Relaxed structures: La4Pd3Rh

The Pd and Rh atoms of La4Pd3Rh were arranged in different patterns on the sites that they share. All patterns used one cell of 16 atoms with 8 of these sites, and the atoms and the lattice relaxed.

La4Pd3Rh (Cm), Cc order, relaxed in PBEsol:
{"group": "Cm", "cell": {"a": 11.595, "b": 8.988, "c": 3.922, "beta": 109.75}, "sites": [["La", "2a", 0.2624, 0.5, 0.1379], ["La", "2a", 0.2636, 0, 0.139], ["La", "4b", 0.4909, 0.2388, 0.8655], ["Pd", "2a", 0.0388, 0, 0.4135], ["Pd", "4b", 0.2116, 0.2513, 0.5868], ["Rh", "2a", 0.0302, 0.5, 0.4052]]}

La4Pd3Rh (P-1), P1 order with 50% unlike pairs, relaxed in PBEsol:
{"group": "P-1", "cell": {"a": 7.329, "b": 7.342, "c": 7.841, "alpha": 74.56, "beta": 74.65, "gamma": 75.45}, "sites": [["La", "2i", 0.012, 0.2564, 0.4332], ["La", "2i", 0.0209, 0.2535, 0.9306], ["La", "2i", 0.4888, 0.2334, 0.5644], ["La", "2i", 0.4987, 0.7673, 0.9277], ["Pd", "2i", 0.2121, 0.9609, 0.2093], ["Pd", "2i", 0.2871, 0.5396, 0.2894], ["Pd", "2i", 0.2884, 0.5377, 0.797], ["Rh", "2i", 0.2177, 0.9709, 0.7014]]}

La4Pd3Rh (P-1), P1 order with 25% unlike pairs, relaxed in r2SCAN:
{"group": "P-1", "cell": {"a": 7.457, "b": 7.461, "c": 7.952, "alpha": 74.62, "beta": 74.75, "gamma": 74.56}, "sites": [["La", "2i", 0.2301, 0.9959, 0.3222], ["La", "2i", 0.2374, 0.9978, 0.8115], ["La", "2i", 0.2479, 0.5173, 0.6738], ["La", "2i", 0.2582, 0.5172, 0.189], ["Pd", "2i", 0.0381, 0.2909, 0.0403], ["Pd", "2i", 0.459, 0.2119, 0.9564], ["Pd", "2i", 0.4642, 0.2138, 0.4563], ["Rh", "2i", 0.0274, 0.2786, 0.5531]]}

La4Pd3Rh (P-1), P1 order with 25% unlike pairs, relaxed in PBEsol:
{"group": "P-1", "cell": {"a": 7.331, "b": 7.336, "c": 7.84, "alpha": 74.59, "beta": 74.69, "gamma": 75.67}, "sites": [["La", "2i", 0.2292, 0.9939, 0.3217], ["La", "2i", 0.2381, 0.9944, 0.8136], ["La", "2i", 0.2494, 0.5171, 0.6743], ["La", "2i", 0.2594, 0.5152, 0.1888], ["Pd", "2i", 0.0385, 0.291, 0.0394], ["Pd", "2i", 0.4592, 0.2119, 0.9553], ["Pd", "2i", 0.4633, 0.2122, 0.458], ["Rh", "2i", 0.03, 0.2795, 0.5526]]}
